Relaxed structures: Ni2CuIn

One point defect at a time was put into Ni2CuIn: Ni vacancy (site 2 of 2); Cu vacancy; In vacancy. The perfect cell has 32 atoms. Its lattice was held, and the atoms relaxed.

Ni2CuIn (I-4m2), relaxed in r2SCAN+rVV10:
{"group": "I-4m2", "cell": {"a": 3.745, "c": 7.296}, "sites": [["Cu", "2b", 0, 0, 0.5], ["In", "2d", 0, 0.5, 0.75], ["Ni", "2a", 0, 0, 0], ["Ni", "2c", 0, 0.5, 0.25]]}

A neutral Ni vacancy (site 2 of 2) in Ni2CuIn (I-4m2), 32-atom cell, relaxed in r2SCAN:
{"group": "I-4m2", "cell": {"a": 7.52, "c": 14.648}, "sites": [["Cu", "8i", 0, 0.2489, 0.6234], ["Cu", "8i", 0, 0.2521, 0.1267], ["In", "2c", 0, 0.5, 0.25], ["In", "2d", 0, 0.5, 0.75], ["In", "4e", 0, 0, 0.2503], ["In", "8g", 0.2427, 0.2427, 0], ["Ni", "2b", 0, 0, 0.5], ["Ni", "4f", 0, 0.5, 0.5002], ["Ni", "8h", 0.2498, 0.2502, 0.75], ["Ni", "8i", 0, 0.2492, 0.3767], ["Ni", "8i", 0, 0.2538, 0.8725]]}

A neutral Ni vacancy (site 2 of 2) in Ni2CuIn (I-4m2), 32-atom cell, relaxed in PBEsol:
{"group": "I-4m2", "cell": {"a": 7.478, "c": 14.635}, "sites": [["Cu", "8i", 0, 0.2492, 0.6232], ["Cu", "8i", 0, 0.2516, 0.1268], ["In", "2c", 0, 0.5, 0.25], ["In", "2d", 0, 0.5, 0.75], ["In", "4e", 0, 0, 0.2508], ["In", "8g", 0.2421, 0.2421, 0], ["Ni", "2b", 0, 0, 0.5], ["Ni", "4f", 0, 0.5, 0.5003], ["Ni", "8h", 0.2499, 0.2501, 0.75], ["Ni", "8i", 0, 0.2495, 0.3769], ["Ni", "8i", 0, 0.2532, 0.8724]]}

A neutral Ni vacancy (site 2 of 2) in Ni2CuIn (I-4m2), 32-atom cell, relaxed in r2SCAN+rVV10:
{"group": "I-4m2", "cell": {"a": 7.489, "c": 14.593}, "sites": [["Cu", "8i", 0, 0.2491, 0.6232], ["Cu", "8i", 0, 0.2516, 0.1267], ["In", "2c", 0, 0.5, 0.25], ["In", "2d", 0, 0.5, 0.75], ["In", "4e", 0, 0, 0.2507], ["In", "8g", 0.2423, 0.2423, 0], ["Ni", "2b", 0, 0, 0.5], ["Ni", "4f", 0, 0.5, 0.5002], ["Ni", "8h", 0.2498, 0.2502, 0.75], ["Ni", "8i", 0, 0.2494, 0.3768], ["Ni", "8i", 0, 0.2533, 0.8725]]}

A neutral Cu vacancy in Ni2CuIn (I-4m2), 32-atom cell, relaxed in r2SCAN:
{"group": "I-4m2", "cell": {"a": 7.52, "c": 14.648}, "sites": [["Cu", "2b", 0, 0, 0.5], ["Cu", "4f", 0, 0.5, 0.5023], ["Cu", "8h", 0.2416, 0.2584, 0.25], ["In", "8i", 0, 0.2311, 0.1126], ["In", "8i", 0, 0.2426, 0.6287], ["Ni", "2c", 0, 0.5, 0.25], ["Ni", "2d", 0, 0.5, 0.75], ["Ni", "4e", 0, 0, 0.245], ["Ni", "8g", 0.2387, 0.2387, 0.5], ["Ni", "8i", 0, 0.2604, 0.3728], ["Ni", "8i", 0, 0.2607, 0.8712]]}

A neutral Cu vacancy in Ni2CuIn (I-4m2), 32-atom cell, relaxed in PBEsol:
{"group": "I-4m2", "cell": {"a": 7.478, "c": 14.635}, "sites": [["Cu", "2b", 0, 0, 0.5], ["Cu", "4f", 0, 0.5, 0.5022], ["Cu", "8h", 0.2418, 0.2582, 0.25], ["In", "8i", 0, 0.2307, 0.1125], ["In", "8i", 0, 0.2424, 0.6287], ["Ni", "2c", 0, 0.5, 0.25], ["Ni", "2d", 0, 0.5, 0.75], ["Ni", "4e", 0, 0, 0.245], ["Ni", "8g", 0.2386, 0.2386, 0.5], ["Ni", "8i", 0, 0.2607, 0.3728], ["Ni", "8i", 0, 0.261, 0.8714]]}

A neutral Cu vacancy in Ni2CuIn (I-4m2), 32-atom cell, relaxed in r2SCAN+rVV10:
{"group": "I-4m2", "cell": {"a": 7.489, "c": 14.593}, "sites": [["Cu", "2b", 0, 0, 0.5], ["Cu", "4f", 0, 0.5, 0.5022], ["Cu", "8h", 0.2417, 0.2583, 0.25], ["In", "8i", 0, 0.2309, 0.1127], ["In", "8i", 0, 0.2426, 0.6287], ["Ni", "2c", 0, 0.5, 0.25], ["Ni", "2d", 0, 0.5, 0.75], ["Ni", "4e", 0, 0, 0.2452], ["Ni", "8g", 0.2389, 0.2389, 0.5], ["Ni", "8i", 0, 0.2604, 0.373], ["Ni", "8i", 0, 0.2607, 0.8718]]}

A neutral In vacancy in Ni2CuIn (I-4m2), 32-atom cell, relaxed in r2SCAN:
{"group": "I-4m2", "cell": {"a": 7.52, "c": 14.648}, "sites": [["Cu", "8i", 0, 0.2479, 0.1255], ["Cu", "8i", 0, 0.2747, 0.6331], ["In", "2c", 0, 0.5, 0.25], ["In", "4e", 0, 0, 0.2532], ["In", "8g", 0.249, 0.249, 0.5], ["Ni", "2a", 0, 0, 0], ["Ni", "2b", 0, 0, 0.5], ["Ni", "4f", 0, 0.5, 0.5017], ["Ni", "8h", 0.2447, 0.2553, 0.75], ["Ni", "8i", 0, 0.2496, 0.3749], ["Ni", "8i", 0, 0.2546, 0.8697]]}

A neutral In vacancy in Ni2CuIn (I-4m2), 32-atom cell, relaxed in PBEsol:
{"group": "I-4m2", "cell": {"a": 7.478, "c": 14.635}, "sites": [["Cu", "8i", 0, 0.2481, 0.1255], ["Cu", "8i", 0, 0.2732, 0.6327], ["In", "2c", 0, 0.5, 0.25], ["In", "4e", 0, 0, 0.2528], ["In", "8g", 0.249, 0.249, 0.5], ["Ni", "2a", 0, 0, 0], ["Ni", "2b", 0, 0, 0.5], ["Ni", "4f", 0, 0.5, 0.5016], ["Ni", "8h", 0.2443, 0.2557, 0.75], ["Ni", "8i", 0, 0.2491, 0.3748], ["Ni", "8i", 0, 0.2548, 0.8699]]}

A neutral In vacancy in Ni2CuIn (I-4m2), 32-atom cell, relaxed in r2SCAN+rVV10:
{"group": "I-4m2", "cell": {"a": 7.489, "c": 14.593}, "sites": [["Cu", "8i", 0, 0.2261, 0.8829], ["Cu", "8i", 0, 0.252, 0.3755], ["In", "2b", 0, 0, 0.5], ["In", "4f", 0, 0.5, 0.503], ["In", "8h", 0.249, 0.251, 0.75], ["Ni", "2c", 0, 0.5, 0.25], ["Ni", "2d", 0, 0.5, 0.75], ["Ni", "4e", 0, 0, 0.2486], ["Ni", "8g", 0.2443, 0.2443, 0], ["Ni", "8i", 0, 0.2447, 0.1196], ["Ni", "8i", 0, 0.2507, 0.6248]]}
